MgSc2Ag (Fm-3m)

MgSc2Ag was modelled from MgY2Ag (Fm-3m) by replacing Y by Sc.

r2SCAN: meta-GGA DFT (our DFT code), gave the structure
HSE06: hybrid DFT (our DFT code), relaxed for itself
PBEsol: plane-wave DFT (our DFT code), relaxed for itself

Computing times, on virtual CPUs of a shared AMD EPYC server
Method | k-points | One run
r2SCAN (our DFT code) | 9×9×9 | 17 s on 1 CPU
PBEsol (our DFT code) | 9×9×9 | 14 s on 1 CPU
r2SCAN+SOC (our DFT code) | 9×9×9 | 30 s on 1 CPU
OFR2 (VASP) | 9×9×9 | not given
HSE06 (our DFT code) | 7×7×7 | 34 s on 2 CPUs
One run is the wall time to compute the 4-atom cell from scratch, at fixed geometry with those k-points, plus any analysis of its bands, orbitals and charges, which differs between methods.

The plasma energy is the unscreened one, from the bands' slopes on the Fermi surface, which was sampled on a fine grid of its own, and not on the k-mesh. It is not the plasmon's energy, which is shifted by transitions between bands. Among metals that have been measured, Drude fits to optical data mostly come within 10% of such values for simple and noble metals. They are up to about 40% lower for transition metals and their compounds, and lower still for strongly correlated ones. The resistivity is only the part that phonons cause in a perfect, ordered crystal, by the Boltzmann equation with harmonic phonons and no thermal expansion. In tests, half of 74 compounds measured 1.1 to 2 times r2SCAN's value, or 1.2 to 2.1 times PBEsol's, in part from their defects. A quarter measured more, carbides often several times as much, and a few about a third less than was computed. HSE06 tends to make a metal's bands too wide and its moments too large, so a GGA is often nearer to measurement.

The crystal is cubic (Fm-3m). Its primitive cell in fractional coordinates:
a, b, c = 4.939, 4.939, 4.939 Å; α, β, γ = 60°, 60°, 60°
Mg 0 0 0
Sc 0.25 0.25 0.25
Sc 0.75 0.75 0.75
Ag 0.5 0.5 0.5

Formation energy (eV/atom): r2SCAN gives −0.132, HSE06 gives −0.142, PBEsol gives −0.134
Volume per atom (Å³): r2SCAN gives 21.30, HSE06 gives 21.46, PBEsol gives 20.65
Resistivity from phonons at 300 K (mean over directions), in μΩ cm: r2SCAN gives 30.0, PBEsol gives 36.9
Drude plasma energy (mean over directions), in eV: r2SCAN gives 4.22, PBEsol gives 3.91

It has no band gap in r2SCAN, and the states at the Fermi level are mainly Sc d. It has none in HSE06 either.

At 0 K, r2SCAN finds no imaginary vibration in a supercell of 32 atoms.